Relaxed structures: PbSnSeTe

In PbSnSeTe, every Pb atom was replaced by Zn, Cd or Hg. Each began in the structure of PbSnSeTe, and the atoms and the lattice relaxed within its symmetry.

PbSnSeTe (Amm2), relaxed in r2SCAN+rVV10 (our DFT code):
{"group": "Amm2", "cell": {"a": 4.468, "b": 4.398, "c": 12.168}, "sites": [["Pb", "2b", 0.5, 0, 0.6202], ["Se", "2a", 0, 0, 0.1448], ["Sn", "2a", 0, 0, 0.3642], ["Te", "2b", 0.5, 0, 0.8708]]}

PbSnSeTe (Amm2), relaxed in rVV10 (our DFT code):
{"group": "Amm2", "cell": {"a": 4.581, "b": 4.456, "c": 12.4}, "sites": [["Pb", "2b", 0.5, 0, 0.6229], ["Se", "2a", 0, 0, 0.1408], ["Sn", "2a", 0, 0, 0.362], ["Te", "2b", 0.5, 0, 0.8743]]}

PbSnSeTe (Amm2), relaxed in LDA (SIESTA):
{"group": "Amm2", "cell": {"a": 4.445, "b": 4.337, "c": 11.938}, "sites": [["Pb", "2b", 0.5, 0, 0.6176], ["Se", "2a", 0, 0, 0.1404], ["Sn", "2a", 0, 0, 0.3668], ["Te", "2b", 0.5, 0, 0.8752]]}

ZnSnSeTe (Amm2), unstable to distortion according to a learned potential, relaxed in rVV10 (our DFT code):
{"group": "Amm2", "cell": {"a": 4.304, "b": 4.17, "c": 12.696}, "sites": [["Se", "2a", 0, 0, 0.1261], ["Sn", "2a", 0, 0, 0.3402], ["Te", "2b", 0.5, 0, 0.8797], ["Zn", "2b", 0.5, 0, 0.654]]}

ZnSnSeTe (Amm2), unstable to distortion according to a learned potential, relaxed in LDA (SIESTA):
{"group": "Amm2", "cell": {"a": 4.29, "b": 3.963, "c": 11.85}, "sites": [["Se", "2a", 0, 0, 0.1225], ["Sn", "2a", 0, 0, 0.3485], ["Te", "2b", 0.5, 0, 0.8822], ["Zn", "2b", 0.5, 0, 0.6468]]}

CdSnSeTe (Amm2), unstable to distortion according to a learned potential, relaxed in rVV10 (our DFT code):
{"group": "Amm2", "cell": {"a": 4.437, "b": 4.198, "c": 12.713}, "sites": [["Cd", "2b", 0.5, 0, 0.6417], ["Se", "2a", 0, 0, 0.1292], ["Sn", "2a", 0, 0, 0.3466], ["Te", "2b", 0.5, 0, 0.8826]]}

CdSnSeTe (Amm2), unstable to distortion according to a learned potential, relaxed in LDA (SIESTA):
{"group": "Amm2", "cell": {"a": 4.396, "b": 4.009, "c": 11.94}, "sites": [["Cd", "2b", 0.5, 0, 0.6356], ["Se", "2a", 0, 0, 0.1264], ["Sn", "2a", 0, 0, 0.3531], ["Te", "2b", 0.5, 0, 0.8849]]}

HgSnSeTe (Amm2), unstable to distortion according to a learned potential, relaxed in rVV10 (our DFT code):
{"group": "Amm2", "cell": {"a": 4.259, "b": 4.163, "c": 13.661}, "sites": [["Hg", "2b", 0.5, 0, 0.6263], ["Se", "2a", 0, 0, 0.1389], ["Sn", "2a", 0, 0, 0.3379], ["Te", "2b", 0.5, 0, 0.897]]}

HgSnSeTe (Amm2), unstable to distortion according to a learned potential, relaxed in LDA (SIESTA):
{"group": "Amm2", "cell": {"a": 4.149, "b": 4.022, "c": 12.851}, "sites": [["Hg", "2b", 0.5, 0, 0.6266], ["Se", "2a", 0, 0, 0.1331], ["Sn", "2a", 0, 0, 0.3411], ["Te", "2b", 0.5, 0, 0.8992]]}

HgSnSeTe (Amm2), held on the lattice of PbSnSeTe, relaxed in r2SCAN+rVV10 (our DFT code):
{"group": "Amm2", "cell": {"a": 4.469, "b": 4.395, "c": 12.184}, "sites": [["Hg", "2b", 0.5, 0, 0.642], ["Se", "2a", 0, 0, 0.1282], ["Sn", "2a", 0, 0, 0.3469], ["Te", "2b", 0.5, 0, 0.8829]]}

HgSnSeTe (Amm2), held on the lattice of PbSnSeTe, relaxed in rVV10 (our DFT code):
{"group": "Amm2", "cell": {"a": 4.583, "b": 4.453, "c": 12.409}, "sites": [["Hg", "2b", 0.5, 0, 0.6419], ["Se", "2a", 0, 0, 0.1258], ["Sn", "2a", 0, 0, 0.3465], ["Te", "2b", 0.5, 0, 0.8859]]}

HgSnSeTe (Amm2), held on the lattice of PbSnSeTe, relaxed in LDA (SIESTA):
{"group": "Amm2", "cell": {"a": 4.447, "b": 4.33, "c": 11.955}, "sites": [["Hg", "2b", 0.5, 0, 0.6394], ["Se", "2a", 0, 0, 0.1242], ["Sn", "2a", 0, 0, 0.3519], ["Te", "2b", 0.5, 0, 0.8845]]}
